Relaxed structures: InGaAlAs3

In InGaAlAs3, one In atom in 4 was replaced by Si or Sn. All runs used one cell of 24 atoms, in which the atoms and the lattice relaxed.

Si substituting for In in InGaAlAs3 (P3m1), 1 in 4, relaxed in PBEsol (GPAW):
{"group": "P3m1", "cell": {"a": 8.199, "c": 9.963}, "sites": [["Al", "1c", "2/3", "1/3", 0.6818], ["Al", "3d", 0.1654, 0.3307, 0.6657], ["As", "1a", 0, 0, 0.5732], ["As", "1b", "1/3", "2/3", 0.2305], ["As", "1c", "2/3", "1/3", 0.9307], ["As", "3d", 0.1647, 0.3294, 0.9123], ["As", "3d", 0.3145, 0.1573, 0.2456], ["As", "3d", 0.5011, 0.0021, 0.5999], ["Ga", "1b", "1/3", "2/3", 0.9829], ["Ga", "3d", 0.3272, 0.1636, 0.9955], ["In", "3d", 0.0045, 0.5022, 0.338], ["Si", "1a", 0, 0, 0.3296]]}

Sn substituting for In in InGaAlAs3 (P3m1), 1 in 4, relaxed in PBEsol (GPAW):
{"group": "P3m1", "cell": {"a": 8.263, "c": 10.11}, "sites": [["Al", "1c", "2/3", "1/3", 0.6745], ["Al", "3d", 0.1676, 0.3352, 0.6728], ["As", "1a", 0, 0, 0.5966], ["As", "1b", "1/3", "2/3", 0.2342], ["As", "1c", "2/3", "1/3", 0.9184], ["As", "3d", 0.1665, 0.3331, 0.9161], ["As", "3d", 0.3384, 0.1692, 0.236], ["As", "3d", 0.5003, 0.0006, 0.5985], ["Ga", "1b", "1/3", "2/3", 0.9897], ["Ga", "3d", 0.3324, 0.1662, 0.9897], ["In", "3d", 0.0048, 0.5024, 0.3387], ["Sn", "1a", 0, 0, 0.3315]]}
